Crystal record: Nb6WPd (I4/mmm)

The starting structure is a calculated one from the Alexandria database (agm005806670).

Method
r2SCAN: meta-GGA DFT (our DFT code), gave the structure
HSE06: hybrid DFT (our DFT code), at the r2SCAN geometry
PBEsol: plane-wave DFT (our DFT code), relaxed for itself
MACE-MPA-0: machine-learned potential, relaxed for itself

Computing times, on virtual CPUs of a shared AMD EPYC server
Method | k-points | One run
r2SCAN (our DFT code) | 9×9×9 | 65 s on 1 CPU
r2SCAN (VASP) | 9×9×9 | not given
PBEsol (our DFT code) | 9×9×9 | 47 s on 1 CPU
r2SCAN+rVV10 (our DFT code) | 9×9×9 | 54 s on 1 CPU
HSE06 (our DFT code) | 9×9×9 | 51 s on 16 CPUs
HSE12 (our DFT code) | 9×9×9 | 60 s on 16 CPUs
MACE-MPA-0 | n/a | under 1 s on 1 CPU
One run is the wall time to compute the 8-atom cell from scratch, at fixed geometry with those k-points, plus any analysis of its bands, orbitals and charges, which differs between methods.

HSE06 tends to make a metal's bands too wide and its moments too large, so a GGA is often nearer to measurement. The density of states is a broadened average over interpolated bands, and can be 20% or more from the value at the Fermi level itself.

Structure
data_Nb6WPd
_symmetry_space_group_name_H-M 'I4/mmm'
_symmetry_Int_Tables_number 139
_cell_length_a 4.606
_cell_length_b 4.606
_cell_length_c 13.081
_cell_angle_alpha 90
_cell_angle_beta 90
_cell_angle_gamma 90
loop_
_atom_site_label
_atom_site_fract_x
_atom_site_fract_y
_atom_site_fract_z
Nb1 0 0 0.2464
Nb2 0 0.5 0.1234
Pd1 0 0 0.5
W1 0 0 0

Properties
Property | Method and value
Formation energy (eV/atom) | r2SCAN gives −0.057, PBEsol gives −0.064, MACE-MPA-0 gives −0.060
Volume per atom (Å³) | r2SCAN gives 17.35, PBEsol gives 16.93, MACE-MPA-0 gives 17.50
Bulk modulus (GPa) | PBEsol gives 206, MACE-MPA-0 gives 210
Density of states at E_F (states/eV per atom) | r2SCAN gives 0.72, HSE06 gives 0.58, PBEsol gives 0.76
Shear modulus (GPa) | PBEsol gives 68, MACE-MPA-0 gives 49
Debye temperature from elasticity (K) | PBEsol gives 332, MACE-MPA-0 gives 285
Highest phonon at Γ (cm⁻¹) | PBEsol gives 240, MACE-MPA-0 gives 218

It has no band gap in r2SCAN, and the states at the Fermi level are mainly Nb d. It has none in HSE06 or HSE12 either.

Stability
At 0 K, PBEsol finds no imaginary vibration at the zone centre.